Relaxed structures from a DFT study of interstitial P in Te (P3121)

They can include metastable forms and reference structures, such as a clean host or a free molecule. Learned potentials proposed many of the starting structures, and made any amorphous part.

A periodic cell (PTe117, charge +1), relaxed in r2SCAN+rVV10:
118
Lattice="11.1806 11.6192 5.9455 -11.1806 11.6192 -5.9455 -6.7084 11.6192 11.8911" pbc="T T T"
Te -10.012 11.559 -3.973
Te -5.057 8.747 -1.96
Te -7.206 12.546 -2.034
Te -4.723 16.542 -1.763
Te -9.884 16.657 -1.764
Te -5.079 6.681 0.021
Te -0.62 6.709 0.021
Te -2.833 10.541 0.018
Te -7.277 10.583 0.013
Te -0.574 14.435 0.017
Te -9.563 14.499 0.039
Te -7.277 18.387 -0.001
Te -0.66 22.161 0.011
Te -4.974 14.412 0.101
Te -2.74 18.293 0.062
Te -11.906 18.386 0.055
Te -1.102 3.854 1.972
Te -3.305 7.738 2.003
Te 1.095 7.82 2.014
Te -5.509 11.625 2.009
Te -1.051 11.617 1.994
Te 3.418 11.624 1.962
Te -12.253 15.517 1.99
Te -7.774 15.523 2.005
Te 1.203 15.484 2.002
Te -5.491 19.347 1.987
Te 3.448 19.347 2.017
Te -14.509 19.382 2.019
Te -10.016 19.361 1.996
Te -3.3 23.223 1.995
Te -3.222 15.486 2.076
Te -0.976 19.404 2.061
Te 3.529 4.875 2.434
Te -2.876 4.913 3.949
Te -5.09 8.772 3.975
Te -0.679 8.843 3.989
Te 3.895 8.828 3.963
Te -2.836 12.636 3.988
Te 1.638 12.642 3.96
Te 6.065 12.64 3.974
Te -7.321 12.66 3.975
Te -9.56 16.527 3.984
Te -5.06 16.511 4.005
Te -0.578 16.532 3.98
Te 3.866 16.505 3.981
Te -11.788 20.375 3.986
Te -7.297 20.351 3.972
Te -2.822 20.386 3.994
Te 1.691 20.388 3.997
Te -9.571 24.215 3.996
Te -5.087 24.263 3.965
Te -0.583 24.259 3.952
Te 1.649 10.585 5.944
Te -0.619 14.448 5.95
Te 8.3 14.436 5.947
Te -5.073 22.215 5.948
Te -0.57 22.224 5.946
Te -2.839 26.087 5.927
Te -2.869 10.575 5.964
Te 6.077 10.587 5.964
Te -5.093 14.432 5.962
Te 3.825 14.443 5.961
Te -9.568 14.451 5.954
Te -11.782 18.312 5.969
Te -7.302 18.299 5.967
Te -2.825 18.313 5.954
Te 1.667 18.316 5.968
Te -13.985 22.128 5.958
Te -9.514 22.153 5.96
Te -7.306 26.075 5.951
P -14.197 25.951 7.262
Te -1.018 11.565 7.906
Te 3.414 11.612 7.935
Te -7.787 15.473 7.939
Te -3.292 15.455 7.922
Te 5.617 15.464 7.936
Te -9.981 19.33 7.944
Te -1.009 19.367 7.918
Te -12.118 23.07 7.924
Te -7.73 23.212 7.943
Te -3.29 23.304 7.894
Te 1.21 23.256 7.928
Te -5.461 27.091 7.891
Te -5.594 11.611 7.952
Te 1.096 15.503 7.96
Te -5.512 19.334 7.953
Te 3.441 19.36 7.952
Te -9.802 27.186 8.135
Te -2.804 20.498 9.82
Te -2.833 12.534 9.871
Te -7.453 12.597 9.902
Te -9.566 16.507 9.922
Te -5.036 16.453 9.93
Te 3.858 16.512 9.925
Te -0.695 16.677 9.866
Te -7.306 20.368 9.92
Te 1.634 20.403 9.92
Te -9.507 24.218 9.937
Te -5.069 24.283 9.893
Te -0.59 24.303 9.897
Te -7.22 28.117 9.901
Te -2.852 28.145 9.919
Te -5.111 32.02 9.953
Te -5.057 14.224 11.708
Te 6.095 18.328 11.899
Te 1.64 18.364 11.904
Te -2.832 18.539 11.868
Te -5.081 22.214 11.87
Te -0.629 22.23 11.868
Te 3.834 22.209 11.885
Te -2.837 26.072 11.894
Te -5.071 29.946 11.918
Te -0.715 14.629 11.974
Te 3.432 19.38 13.882
Te -0.986 19.502 13.865
Te 1.149 23.228 13.884
Te -1.059 27.092 13.887
Te 1.645 20.352 15.89

A periodic cell (PTe117, charge +3), relaxed in r2SCAN+rVV10:
118
Lattice="11.1806 11.6192 5.9455 -11.1806 11.6192 -5.9455 -6.7084 11.6192 11.8911" pbc="T T T"
Te -10.088 11.647 -3.969
Te -5.055 8.734 -1.996
Te -7.519 12.784 -1.853
Te -5.027 16.541 -1.907
Te -9.689 16.618 -1.89
Te -5.093 6.683 0.03
Te -0.632 6.72 -0.016
Te -7.346 10.635 0.014
Te -2.847 10.558 -0.004
Te -0.62 14.407 0.029
Te -9.59 14.476 0.039
Te -5.073 14.459 0.044
Te -11.8 18.325 -0.01
Te -7.324 18.317 -0.012
Te -2.846 18.348 0.016
Te -0.643 22.191 -0.007
Te -1.121 3.889 2
Te 3.201 3.874 1.982
Te -3.301 7.736 1.988
Te 1.153 7.739 1.972
Te -5.533 11.63 1.98
Te -1.055 11.618 1.973
Te 3.431 11.598 1.973
Te -12.266 15.49 1.998
Te -7.76 15.498 2.003
Te -3.291 15.497 2.003
Te 1.171 15.494 1.983
Te -14.422 19.345 1.961
Te -9.955 19.337 1.974
Te -5.519 19.336 1.971
Te -1.06 19.373 1.997
Te 3.419 19.374 2.015
Te -3.285 23.202 1.969
Te -0.636 8.797 3.938
Te 3.866 8.759 3.943
Te 1.643 12.649 3.946
Te -11.757 20.326 3.947
Te -7.319 20.369 3.948
Te -5.073 24.239 3.947
Te -0.675 24.32 3.944
Te -2.912 4.926 3.987
Te -5.084 8.804 3.961
Te 6.104 12.632 3.959
Te -7.332 12.66 3.954
Te -2.839 12.67 3.96
Te -9.571 16.505 3.973
Te -5.102 16.529 3.972
Te -0.621 16.549 3.954
Te 3.861 16.492 3.977
Te -2.859 20.372 3.981
Te 1.604 20.462 3.967
Te 6.136 10.539 5.921
Te -7.335 10.583 5.915
Te -2.809 10.581 5.913
Te 1.641 10.552 5.907
Te -9.58 14.431 5.944
Te -5.113 14.433 5.946
Te 8.306 14.45 5.941
Te -0.604 14.482 5.917
Te -11.764 18.288 5.948
Te -7.34 18.314 5.94
Te -2.902 18.265 5.926
Te 1.635 18.381 5.929
Te -14.223 21.873 5.885
Te -9.521 22.222 5.924
Te -5.094 22.181 5.934
Te -0.608 22.233 5.923
Te -7.245 26.126 5.934
Te 3.858 14.439 5.956
Te -2.892 26.083 5.963
P -13.243 25.219 6.36
Te -0.915 11.516 7.825
Te 3.511 11.536 7.848
Te 1.172 15.597 7.835
Te -5.567 11.613 7.918
Te -7.791 15.473 7.919
Te -3.36 15.471 7.929
Te 5.659 15.524 7.92
Te -1.097 19.333 7.93
Te -9.974 19.352 7.909
Te -5.555 19.364 7.918
Te 3.431 19.411 7.907
Te -7.742 23.246 7.919
Te -3.302 23.21 7.917
Te -12.473 23.303 7.891
Te 1.165 23.255 7.924
Te -5.47 27.117 7.908
Te -9.668 27.298 8.263
Te -0.629 16.84 9.677
Te 1.769 12.583 9.829
Te -2.779 12.417 9.913
Te -7.353 12.66 9.9
Te -9.563 16.513 9.904
Te -5.149 16.563 9.88
Te 3.882 16.583 9.902
Te -7.33 20.409 9.899
Te -2.904 20.412 9.949
Te 1.642 20.459 9.894
Te -9.521 24.243 9.929
Te -5.069 24.256 9.898
Te -0.639 24.275 9.912
Te -2.854 28.136 9.942
Te -5.035 32.002 9.929
Te -7.288 28.163 9.957
Te 0.063 14.705 11.745
Te -5.326 14.509 11.854
Te -2.842 18.344 11.899
Te 1.664 18.409 11.878
Te 6.1 18.368 11.896
Te -5.07 22.19 11.877
Te -0.621 22.201 11.882
Te -2.844 26.055 11.903
Te -5.079 29.918 11.932
Te -1.044 19.363 13.867
Te 3.424 19.409 13.868
Te 1.166 23.23 13.859
Te -1.056 27.087 13.885
Te 1.616 20.413 15.852

A periodic cell (PTe117, charge +2, atomic moments summing to 0.6 μB), relaxed in r2SCAN+rVV10:
118
Lattice="11.1806 11.6192 5.9455 -11.1806 11.6192 -5.9455 -6.7084 11.6192 11.8911" pbc="T T T"
Te -10.059 11.638 -3.974
Te -5.037 8.745 -1.988
Te -5 16.539 -1.917
Te -9.705 16.683 -1.868
Te -7.526 12.806 -1.831
Te -5.09 6.68 0.012
Te -0.626 6.715 -0.007
Te -7.339 10.648 0.02
Te -2.837 10.579 -0.016
Te -0.589 14.42 0.034
Te -9.586 14.53 0.019
Te -5.048 14.469 0.037
Te -7.333 18.293 -0.025
Te -2.816 18.35 0.023
Te -11.877 18.372 0.027
Te -0.627 22.196 -0.002
Te 3.284 3.834 2.011
Te -1.085 3.895 2.016
Te -3.301 7.733 1.976
Te 1.145 7.733 1.998
Te -5.527 11.637 1.986
Te -1.049 11.619 1.97
Te 3.452 11.598 1.975
Te -12.259 15.492 1.997
Te -7.762 15.516 2.004
Te -3.265 15.502 2.004
Te 1.199 15.487 2
Te -9.997 19.348 1.979
Te -5.521 19.316 1.964
Te -14.426 19.351 1.96
Te -1.034 19.378 2.005
Te 3.449 19.385 2.019
Te -3.271 23.192 1.974
Te 3.885 8.738 3.944
Te -7.313 20.356 3.938
Te -2.901 4.911 3.987
Te -5.095 8.78 3.952
Te -0.656 8.802 3.959
Te 1.663 12.616 3.953
Te 6.122 12.613 3.965
Te -7.316 12.659 3.969
Te -2.84 12.656 3.953
Te -9.566 16.512 3.98
Te -5.081 16.513 3.979
Te -0.599 16.532 3.962
Te 3.869 16.489 3.974
Te -11.78 20.35 3.966
Te -2.844 20.359 3.985
Te 1.638 20.444 3.967
Te -5.059 24.224 3.952
Te -0.648 24.3 3.952
Te -14.174 21.968 5.812
Te 1.663 10.533 5.899
Te 6.15 10.526 5.92
Te -7.312 10.592 5.933
Te -2.866 10.551 5.882
Te -9.569 14.438 5.946
Te 3.863 14.438 5.948
Te -0.599 14.472 5.925
Te -7.331 18.316 5.938
Te -2.892 18.263 5.93
Te 1.643 18.369 5.926
Te -9.508 22.211 5.92
Te -5.085 22.173 5.934
Te -0.594 22.237 5.937
Te -7.222 26.128 5.946
Te -5.095 14.432 5.956
Te 8.336 14.445 5.953
Te -11.772 18.309 5.956
Te -2.873 26.081 5.96
P -13.177 25.379 6.478
Te -1.021 11.5 7.836
Te 3.524 11.518 7.838
Te -5.506 11.599 7.924
Te -7.777 15.473 7.921
Te -3.333 15.472 7.936
Te 5.663 15.516 7.912
Te 1.175 15.576 7.855
Te -1.089 19.312 7.941
Te -9.969 19.354 7.919
Te -5.55 19.357 7.921
Te 3.435 19.399 7.91
Te -7.733 23.241 7.917
Te -3.29 23.194 7.916
Te 1.181 23.259 7.928
Te -12.465 23.405 7.905
Te -5.444 27.119 7.929
Te -9.626 27.332 8.242
Te -0.599 16.806 9.722
Te -2.807 12.442 9.836
Te 1.775 12.545 9.812
Te -7.311 12.649 9.908
Te -9.548 16.494 9.915
Te -5.126 16.528 9.899
Te 3.888 16.561 9.903
Te -7.318 20.396 9.905
Te 1.658 20.449 9.902
Te -5.049 24.236 9.903
Te -9.497 24.26 9.918
Te -0.621 24.261 9.917
Te -2.842 28.132 9.949
Te -5.069 31.979 9.928
Te -2.884 20.385 9.958
Te -7.226 28.171 9.987
Te 0.166 14.72 11.773
Te -5.268 14.484 11.87
Te -2.821 18.328 11.907
Te 1.703 18.421 11.882
Te 6.099 18.359 11.888
Te -5.053 22.186 11.883
Te -0.594 22.197 11.888
Te -2.839 26.06 11.908
Te -5.05 29.935 11.943
Te -1.015 19.354 13.871
Te 3.482 19.416 13.887
Te 1.197 23.221 13.868
Te -1.047 27.09 13.885
Te 1.655 20.398 15.861

A periodic cell (PTe54, charge -1), relaxed in r2SCAN+rVV10:
55
Lattice="-13.4167 0 0 -6.7084 -11.6192 0 -6.7084 3.8731 11.8911" pbc="T T T"
Te -13.984 -8.744 0.031
Te -9.585 -8.732 0
Te -11.767 -4.94 0.033
Te -18.661 -8.93 0.309
Te -12.306 -1.037 1.498
Te -14.674 -3.998 1.932
Te -12.22 -7.673 2.032
Te -16.739 -7.59 2.005
Te -7.85 -7.526 1.989
Te -5.559 -3.813 1.956
Te -7.452 0.109 2.042
Te -3.238 0.08 2.015
Te -9.991 -3.934 2.056
P -18.828 -10.465 2.516
Te -20.909 -10.135 3.877
Te -16.286 -2.84 3.928
Te -14.006 -6.716 3.988
Te -18.505 -6.574 3.963
Te -9.629 -6.548 3.994
Te -11.861 -2.948 3.996
Te -7.266 -2.764 3.951
Te -9.202 1.072 4.01
Te -4.971 1.118 4.004
Te -14.073 -0.787 5.777
Te -18.539 -8.732 5.926
Te -13.994 -8.935 6.006
Te -9.651 -8.693 6.019
Te -16.251 -4.882 5.994
Te -7.331 -4.876 5.967
Te -9.528 -1.149 5.976
Te -18.461 -1.039 6.018
Te -11.84 -5.029 6.051
Te -12.311 0.074 7.798
Te -16.7 -7.687 7.912
Te -21.138 -7.597 7.913
Te -18.902 -3.789 7.949
Te -14.406 -3.79 7.948
Te -7.816 -0.03 7.948
Te -12.203 -7.787 8.023
Te -10.035 -3.804 7.98
Te -16.619 0.057 7.957
Te -9.794 0.955 9.766
Te -13.993 1.235 9.811
Te -14.068 -6.871 9.936
Te -22.845 -6.578 9.916
Te -18.437 -6.629 9.87
Te -20.697 -2.762 9.896
Te -16.221 -2.765 9.865
Te -11.871 -2.83 9.894
Te -18.408 1.049 9.915
Te -7.783 2.471 11.656
Te -9.8 -1.227 11.807
Te -15.852 2.939 11.843
Te -14.085 -0.946 11.869
Te -11.761 2.854 11.884

A periodic cell (PTe117, charge -1), relaxed in r2SCAN+rVV10:
118
Lattice="11.1806 11.6192 5.9455 -11.1806 11.6192 -5.9455 -6.7084 11.6192 11.8911" pbc="T T T"
P -9.953 12.722 -3.386
Te -4.995 8.728 -1.993
Te -6.978 12.547 -2.009
Te -5.124 16.46 -2.02
Te -9.59 16.555 -1.984
Te -1.082 21.959 -0.299
Te -5.065 6.678 0.005
Te -0.66 6.68 -0.041
Te -7.191 10.551 -0.022
Te -2.796 10.57 0.009
Te -5.068 14.348 -0.031
Te -0.585 14.431 0.029
Te -9.589 14.452 -0.034
Te -7.322 18.241 -0.045
Te -3.007 18.18 -0.035
Te -11.827 18.309 -0.014
Te 1.095 22.198 1.456
Te 1.138 7.718 1.93
Te -7.775 15.426 1.94
Te -1.206 19.223 1.916
Te -9.985 19.276 1.927
Te -5.549 19.297 1.93
Te -3.359 23.194 1.935
Te 3.371 3.919 1.988
Te -1.219 3.987 2.004
Te -3.285 7.758 1.983
Te -5.482 11.601 2.006
Te -1.022 11.602 1.994
Te 3.397 11.565 1.969
Te -3.314 15.444 1.981
Te -12.312 15.479 1.966
Te 1.189 15.458 2.019
Te 3.482 19.233 2.016
Te -14.443 19.373 2.024
Te 3.819 8.69 3.9
Te -0.611 8.775 3.94
Te -7.342 12.627 3.936
Te 6.058 12.616 3.936
Te -9.555 16.492 3.923
Te -5.115 16.484 3.937
Te -2.89 20.347 3.919
Te -11.703 20.429 3.944
Te -7.329 20.377 3.913
Te -5.103 24.257 3.945
Te -0.85 24.597 3.94
Te -3.015 5.01 3.999
Te -5.064 8.816 3.981
Te 1.638 12.621 3.965
Te -2.814 12.66 3.97
Te -0.597 16.502 3.983
Te 3.899 16.497 3.969
Te 1.625 20.249 3.97
Te -0.628 22.353 5.801
Te 1.643 10.523 5.943
Te 6.003 10.514 5.915
Te -9.511 14.442 5.937
Te -5.096 14.411 5.926
Te 8.277 14.448 5.928
Te -11.736 18.325 5.938
Te -7.292 18.325 5.914
Te -2.867 18.281 5.915
Te -13.584 22.16 5.938
Te -9.39 22.194 5.941
Te -5.078 22.169 5.922
Te -2.808 10.585 5.97
Te -0.568 14.422 5.968
Te 3.88 14.413 5.951
Te 1.705 18.243 6.002
Te -7.311 26.095 5.967
Te -3.049 26.157 6
Te 1.129 23.243 7.845
Te -5.592 11.552 7.917
Te -0.987 11.6 7.922
Te 3.447 11.567 7.907
Te -3.327 15.4 7.941
Te -7.679 15.463 7.936
Te 5.638 15.488 7.934
Te -9.921 19.309 7.908
Te -1.063 19.332 7.852
Te -5.503 19.38 7.874
Te -11.827 23.205 7.925
Te -3.268 23.233 7.887
Te -7.607 23.256 7.932
Te -9.979 27.104 7.911
Te 1.208 15.415 7.957
Te 3.447 19.354 7.952
Te -5.535 27.146 7.967
Te -7.278 20.385 9.849
Te -2.871 20.355 9.817
Te -7.43 12.553 9.852
Te -2.756 12.582 9.947
Te 1.685 12.647 9.904
Te -5.111 16.328 9.907
Te -9.527 16.5 9.875
Te -0.627 16.497 9.892
Te 3.852 16.532 9.918
Te 1.594 20.383 9.87
Te -9.412 24.277 9.912
Te -5.035 24.26 9.892
Te -0.635 24.255 9.861
Te -7.356 28.14 9.946
Te -2.853 28.145 9.93
Te -5.061 31.964 9.946
Te -3.001 18.217 11.749
Te 1.565 18.279 11.839
Te -0.685 22.152 11.833
Te -0.579 14.44 11.884
Te -5.083 22.16 11.865
Te 3.83 22.165 11.869
Te -2.823 26.047 11.899
Te -5.048 29.892 11.921
Te 6.073 18.385 11.953
Te -5.272 14.256 12.227
Te -1.172 19.249 13.754
Te 1.099 23.164 13.821
Te 3.29 19.312 13.859
Te -1.019 27.078 13.858
Te 1.335 20.243 15.744

A periodic cell (PTe54, charge -1), relaxed in r2SCAN+rVV10:
55
Lattice="-13.4167 0 0 -6.7084 -11.6192 0 -6.7084 3.8731 11.8911" pbc="T T T"
Te -13.925 -8.834 0.026
Te -9.542 -8.787 0.008
Te -11.797 -4.96 0.021
Te -14.266 -1.332 0.123
Te -18.042 -10.649 1.862
Te -16.741 -7.52 1.863
Te -5.556 -3.829 1.948
Te -12.175 -7.71 2.021
Te -7.729 -7.68 1.968
Te -14.605 -4.028 1.977
Te -10.051 -3.83 2.005
Te -3.282 -0.026 1.982
Te -7.394 0.02 2.093
P -13.004 -0.711 2.291
Te -18.468 -6.683 3.921
Te -9.497 -6.685 3.94
Te -14.253 0.786 3.927
Te -13.985 -6.768 3.973
Te -16.303 -2.934 3.958
Te -11.916 -2.898 3.951
Te -7.269 -2.829 3.959
Te -4.96 1.089 3.985
Te -9.017 1.076 4.142
Te -18.553 -8.933 5.825
Te -9.561 -8.793 5.924
Te -13.912 -8.927 6.048
Te -16.323 -5.062 5.964
Te -20.735 -4.977 5.966
Te -11.835 -5.011 6.019
Te -14.183 -1.175 6.033
Te -9.445 -1.152 6.014
Te -18.47 -1.083 5.998
Te -12.276 0.146 7.798
Te -16.676 -7.752 7.877
Te -21.063 -7.708 7.901
Te -18.914 -3.84 7.924
Te -10.034 -3.776 7.925
Te -14.471 -3.892 7.955
Te -7.705 -0.031 7.991
Te -16.688 0.058 7.989
Te -12.19 -7.684 8.093
Te -11.903 -2.519 9.713
Te -18.393 -6.68 9.825
Te -9.655 1.07 9.786
Te -22.752 -6.668 9.897
Te -20.679 -2.833 9.899
Te -16.246 -2.822 9.878
Te -18.497 1.054 9.93
Te -14.139 1.25 9.914
Te -14.039 -6.806 9.988
Te -11.904 -4.694 11.686
Te -9.734 -1.102 11.783
Te -15.978 2.8 11.839
Te -11.806 2.804 11.824
Te -14.106 -0.947 11.87

A periodic cell (PTe54, charge -1), relaxed in r2SCAN+rVV10:
55
Lattice="-13.4167 0 0 -6.7084 -11.6192 0 -6.7084 3.8731 11.8911" pbc="T T T"
Te -9.538 -8.784 0.043
Te -11.737 -4.96 0.049
Te -9.485 -1.194 0.039
Te -14.129 -9.011 0.079
Te -18.524 -8.902 0.053
Te -7.291 -4.911 0.101
Te -5.081 -1.028 0.065
Te -3.033 -5.054 0.151
Te -12.325 -7.706 1.94
Te -14.529 -3.849 1.933
Te -16.698 -7.811 2.037
Te -7.719 -7.683 2.023
Te -10.021 -3.906 2.018
Te -12.231 -0.048 1.976
Te -3.189 0.082 1.995
Te -5.511 -3.787 2.096
Te -7.738 -0.045 2.106
Te -14.064 -6.547 3.874
Te -11.992 -2.939 3.878
Te -9.668 0.867 3.906
Te -18.46 -6.693 3.981
Te -9.488 -6.642 3.966
Te -16.216 -2.67 3.961
Te -7.31 -2.721 3.986
Te -13.935 1.06 3.953
Te -4.865 1.124 3.988
Te -10.096 -1.448 5.792
Te -14.136 -8.702 5.852
Te -18.46 -8.8 5.997
Te -22.848 -8.736 5.998
Te -11.942 -5.092 5.959
Te -20.71 -4.874 5.982
Te -16.299 -4.827 5.978
Te -18.035 -0.97 5.955
Te -13.995 -1.046 5.991
Te -7.798 -0.075 6.85
Te -12.304 -7.716 7.89
Te -10.08 -3.927 7.932
Te -21.066 -7.655 7.983
Te -16.701 -7.679 7.984
Te -18.991 -3.773 7.973
Te -14.478 -3.83 7.957
Te -12.143 0.002 8.006
Te -16.322 0.137 8.033
P -7.467 -0.163 9.249
Te -22.87 -6.679 9.905
Te -13.996 -6.714 9.907
Te -11.808 -2.91 9.928
Te -20.8 -2.759 9.944
Te -16.198 -2.771 9.936
Te -18.073 1.217 9.944
Te -18.464 -6.643 9.956
Te -9.617 0.869 10.047
Te -13.873 1.118 9.971
Te -7.368 2.734 11.882

A periodic cell (PTe54, charge +1), relaxed in r2SCAN+rVV10:
55
Lattice="-13.4167 0 0 -6.7084 -11.6192 0 -6.7084 3.8731 11.8911" pbc="T T T"
Te -5.107 -8.786 0.041
Te -9.541 -1.172 0.047
Te -11.755 -4.92 0.066
Te -16.693 -7.549 1.893
Te -5.513 -3.871 1.879
Te -14.487 -3.793 1.948
Te -7.688 -0.048 1.914
Te -12.381 0.072 1.926
Te -12.241 -7.716 1.969
Te -7.772 -7.706 1.983
Te -9.903 -3.864 1.972
Te -3.325 0.041 1.973
Te -9.627 1.131 3.646
Te -14.006 -6.668 3.904
Te -18.464 -6.597 3.863
Te -7.179 -2.888 3.908
Te -16.263 -2.799 3.894
Te -14.115 1.092 3.917
Te -5.072 1.069 3.932
Te -9.522 -6.7 3.955
Te -11.623 -2.8 3.976
P -10.669 -0.574 5.134
Te -14.096 -8.812 5.911
Te -18.532 -8.712 5.883
Te -20.686 -5.006 5.95
Te -16.276 -4.923 5.911
Te -14.214 -1.055 5.932
Te -22.975 -8.81 5.957
Te -18.468 -1.031 5.958
Te -11.862 -5.181 6.156
Te -8.879 -1.596 6.407
Te -12.328 -7.809 7.931
Te -21.188 -7.747 7.935
Te -16.755 -7.698 7.883
Te -18.909 -3.876 7.904
Te -14.527 -3.851 7.911
Te -16.695 0.031 7.937
Te -12.397 0.01 7.885
Te -10.153 -4.218 8.094
Te -7.558 0.302 8.069
Te -18.489 -6.651 9.849
Te -22.994 -6.801 9.912
Te -14.066 -6.665 9.874
Te -11.83 -2.855 9.914
Te -20.649 -2.827 9.859
Te -16.264 -2.793 9.87
Te -18.442 1.111 9.938
Te -14.056 1.065 9.863
Te -9.565 1.146 9.866
Te -9.513 -0.994 11.832
Te -20.713 -4.918 11.862
Te -16.261 -4.914 11.885
Te -14.058 -1.088 11.864
Te -11.82 2.832 11.872
Te -7.426 2.826 11.874

A periodic cell (PTe117, charge +1), relaxed in r2SCAN+rVV10:
118
Lattice="11.1806 11.6192 5.9455 -11.1806 11.6192 -5.9455 -6.7084 11.6192 11.8911" pbc="T T T"
Te -10.019 11.632 -3.976
Te -7.335 12.669 -2.003
Te -9.55 16.536 -1.991
Te -5.072 16.521 -2.003
Te -5.157 8.734 -1.888
Te -0.603 6.697 0.002
Te -7.318 10.586 -0.009
Te -2.814 10.602 0.007
Te -5.081 14.432 -0.013
Te -9.548 14.45 -0.003
Te -0.588 14.466 -0.005
Te -7.327 18.277 -0.01
Te -2.78 18.279 -0.019
Te -11.719 18.401 0.02
Te -0.62 22.172 0.006
Te -5.099 6.663 0.084
Te -5.46 19.251 1.913
Te -9.826 19.371 1.934
Te -1.035 3.867 2.001
Te 3.418 3.877 1.972
Te -3.286 7.739 2.001
Te 1.188 7.76 1.966
Te -5.523 11.615 1.977
Te -1.052 11.645 1.984
Te 3.438 11.604 1.998
Te -12.205 15.503 1.998
Te -7.754 15.468 1.99
Te -3.279 15.457 1.964
Te 1.184 15.502 1.973
Te -14.477 19.39 1.992
Te -1.034 19.35 1.965
Te 3.392 19.355 1.993
Te -3.28 23.156 2.011
Te -0.6 8.822 3.949
Te -2.858 12.697 3.946
Te -5.056 16.508 3.948
Te -0.612 16.573 3.933
Te -2.835 20.394 3.947
Te 1.613 20.459 3.938
Te -2.811 4.932 3.98
Te -5.096 8.788 3.961
Te 3.864 8.776 3.955
Te -7.312 12.648 3.954
Te 6.105 12.623 3.987
Te 1.642 12.685 3.959
Te -9.519 16.488 3.993
Te 3.861 16.521 3.983
Te -7.149 20.276 3.96
Te -11.585 20.414 4.034
Te -5.052 24.256 3.981
Te -0.617 24.307 3.957
P -10.692 22.594 5.208
Te -2.897 10.594 5.907
Te 1.651 10.595 5.919
Te -0.59 14.518 5.938
Te -2.827 18.311 5.94
Te 1.626 18.368 5.913
Te -14.197 22.198 5.929
Te -0.61 22.223 5.942
Te -7.291 26.13 5.919
Te 6.1 10.519 6.003
Te 8.362 14.335 6.04
Te -9.532 14.399 5.97
Te -5.079 14.437 5.958
Te 3.886 14.452 5.966
Te -7.218 18.181 5.963
Te -4.984 22.209 5.982
Te -2.805 26.107 5.967
Te -11.79 18.077 6.193
Te -8.813 21.586 6.404
Te -5.551 11.605 7.922
Te 3.422 11.575 7.909
Te -1.145 11.681 7.86
Te -3.29 15.483 7.924
Te 5.694 15.469 7.935
Te 1.185 15.655 7.877
Te -5.481 19.313 7.927
Te -1.056 19.39 7.912
Te 3.402 19.4 7.916
Te -12.362 23.211 7.866
Te 1.188 23.245 7.923
Te -3.201 23.251 7.939
Te -10.008 27.115 7.893
Te -5.51 27.141 7.906
Te -7.783 15.448 7.968
Te -7.535 23.443 8.103
Te -10.132 19.005 8.167
Te 1.49 12.749 9.668
Te -7.333 12.634 9.92
Te -2.921 12.674 9.893
Te -5.077 16.526 9.907
Te -0.617 16.624 9.877
Te 3.895 16.586 9.884
Te -7.265 20.37 9.906
Te -2.833 20.421 9.896
Te 1.613 20.434 9.893
Te -9.532 24.301 9.927
Te -4.995 24.33 9.933
Te -0.584 24.279 9.916
Te -7.311 28.163 9.887
Te -2.831 28.152 9.912
Te -5.101 32.016 9.904
Te -9.603 16.426 9.984
Te -5.089 14.455 11.895
Te -0.635 14.523 11.851
Te -2.844 18.34 11.887
Te 1.625 18.349 11.875
Te 6.119 18.333 11.887
Te -5.054 22.21 11.907
Te -0.6 22.191 11.902
Te 3.85 22.186 11.891
Te -2.86 26.033 11.88
Te -5.077 29.934 11.897
Te -1.056 19.363 13.868
Te 3.422 19.361 13.856
Te 1.183 23.208 13.893
Te -1.075 27.002 13.897
Te 1.641 20.38 15.845
